Orthorhombic HfNbO4 from first principles

HfNbO4 was modelled from HfTiO4 (P21212; itself made from TiO2 by substitution) by replacing Ti by Nb.

Method
Structure relaxed by r2SCAN in the program VASP. Relaxed separately: the machine-learned potential PET-OMat-S.

Computing times, on virtual CPUs of a shared Intel Xeon server
Method | k-points | One run
r2SCAN (VASP) | 7×7×6 | not given
r2SCAN (GPAW) | 7×7×6 | 6.6 min on 8 CPUs
LAK (VASP) | 7×7×6 | not given
HSE06 (VASP) | 4×4×3 | not given
PET-OMat-S | n/a | under 1 s on 1 CPU
One run is the wall time to compute the 12-atom cell from scratch, at fixed geometry with those k-points, plus any analysis of its bands, orbitals and charges, which differs between methods.

The density of states is a broadened average over interpolated bands, and can be 20% or more from the value at the Fermi level itself.

Structure
The crystal is orthorhombic (P21212). Its primitive cell in extended XYZ format, in Å:
12
Lattice="4.799 0 0 0 5.2516 0 0 0 5.7105" pbc="T T T"
O 1.309 3.5 0.708
O 3.709 4.377 5.002
O 1.09 0.875 5.002
O 3.489 1.751 0.708
O 1.332 0.878 2.098
O 3.732 1.748 3.612
O 1.067 3.504 3.612
O 3.467 4.373 2.098
Nb 2.399 0 0.475
Nb 0 2.626 5.235
Hf 2.399 2.626 2.375
Hf 0 0 3.336

Properties
Method | Formation energy (eV/atom) | Volume per atom (Å³) | Bulk modulus (GPa) | Density of states within 0.4 eV of E_F (states/eV per atom)
r2SCAN | −3.278 | 11.99 | n/a | 0.49
PET-OMat-S | n/a | 12.40 | 201 | n/a

It has no band gap in r2SCAN, and the states at the Fermi level are mainly Nb d.

Stability
At 0 K, PET-OMat-S finds no imaginary vibration in a supercell of 48 atoms.